Computed properties of NbFeSb (P63mc)

NbFeSb was built from ZrFeSb (P63mc) by replacing Zr by Hf, then replacing Hf by Nb.

We optimised the atoms and lattice with plane-wave PBEsol in VASP, keeping the symmetry. We then ran the hybrid HSE06 (VASP) on the result. For comparison we relaxed it with the machine-learned potential SevenNet-0 and TM (VASP).

Computing times, on virtual CPUs of a shared Intel Xeon server
Method | k-points | One run
PBEsol (VASP) | 11×11×6 | not given
TM (VASP) | 11×11×6 | not given
r2SCAN (GPAW) | 11×11×6 | 8.1 min on 2 CPUs
HSE06 (VASP) | 10×10×6 | not given
SevenNet-0 | n/a | under 1 s on 1 CPU
PBEsol+DMFT (w2dynamics) | 14×14×8 | not given
One run is the wall time to compute the 6-atom cell from scratch, at fixed geometry with those k-points, plus any analysis of its bands, orbitals and charges, which differs between methods. HSE06 (VASP) takes its exact exchange from every second k-point along each axis. DMFT's k-points and times are for primitive cells, which can have fewer atoms, and one run covers its bands and all the iterations of its loop.

The properties listed below are for a state with no moment on Fe. Spin-orbit coupling is left out of the properties listed below, though the crystal holds Sb. TM is Tao and Mo's meta-GGA, which comes from an expansion of the density matrix. TM typically makes a semiconductor's gap 1.0 eV too narrow.

Band gap (eV): PBEsol gives 0.17, HSE06 gives 0.43, TM gives 0.03
Formation energy (eV/atom): PBEsol gives −0.215, SevenNet-0 gives −0.144, TM gives −0.222
Volume per atom (Å³): PBEsol gives 16.58, SevenNet-0 gives 17.22, TM gives 16.50
Bulk modulus (GPa): SevenNet-0 gives 149

Dynamical mean-field theory (PBEsol+DMFT in w2dynamics; U = 6.6 eV and J = 0.82 eV on Fe d; U = 3 eV and J = 0.48 eV on Nb d; a static U of 2 eV on Sb p) describes the paramagnet at 600 K. Such results depend on U and J, and some true Mott insulators stay metals. The paramagnet is a semimetal, or has a gap too narrow to survive at this temperature. It has no large unscreened d moment.

A sample of this composition has been made, with a cell that fits F-43m (quoted by Tian et al., 2020).

At 0 K, SevenNet-0 finds no imaginary vibration in a supercell of 48 atoms.

Hexagonal, P63mc (No. 186), with a = 4.186 Å, c = 6.556 Å
Fe 2b (1/3, 2/3, 0.136)
Nb 2a (0, 0, 0.015)
Sb 2b (2/3, 1/3, 0.256)